Computed properties of Mg2CrO4 (I4/mmm)

This crystal was modelled from Cd2CrO4 (I4/mmm; itself made from Sr2VO4 by substitution) by replacing Cd by Mg.

Method
We optimised the atoms and lattice with plane-wave PBE in Quantum ESPRESSO, keeping the symmetry. We then ran revPBE+U (VASP; U = 3.7 eV on Cr d) on the result. For comparison we relaxed it with the machine-learned potential MACE-MPA-0.

Computing times, on virtual CPUs of a shared server
Method | k-points | One run
PBE (Quantum ESPRESSO) | 10×10×10 | 96 s on 8 CPUs
revPBE+U (VASP) | 10×10×10 | not given
MACE-MPA-0 | n/a | under 1 s on 1 CPU
One run is the wall time to compute the 7-atom cell from scratch, at fixed geometry with those k-points, plus any analysis of its bands, orbitals and charges, which differs between methods.

A machine-learned potential finds that this structure, once disturbed, distorts and gains at least 272 meV per atom. The density of states is a broadened average over interpolated bands, and can be 20% or more from the value at the Fermi level itself. PBE often misses the gap of magnetic compounds like this one. Bulk Mg2CrO4 was computed with parallel spins. At its relaxed geometry under PBE, one antiparallel start ends about 20 meV per magnetic atom higher, and no other order was tried.

Structure
The crystal is tetragonal (I4/mmm). Its primitive cell in fractional coordinates:
a, b, c = 3.676, 3.676, 6.054 Å; α, β, γ = 107.67°, 72.33°, 90°
O 0.825 0.175 0.35
O 0.175 0.825 0.65
O 0 0.5 0
O 0.5 0 0
Cr 0 0 0
Mg 0.6484 0.3516 0.7031
Mg 0.3516 0.6484 0.2969

Stability
At 0 K, MACE-MPA-0 finds it unstable, with imaginary vibration at the zone centre (down to 194i cm⁻¹).

Properties
Method | Formation energy (eV/atom) | Spin moment per atom (μB) | Volume per atom (Å³) | Density of states at E_F (states/eV per atom)
PBE | −2.015 | 0.28 | 10.55 | 0.43
revPBE+U | n/a | 0.29 | n/a | 0.61
MACE-MPA-0 | n/a | n/a | 10.92 | n/a

It has no band gap in PBE, and the states at the Fermi level are mainly Cr d and O p.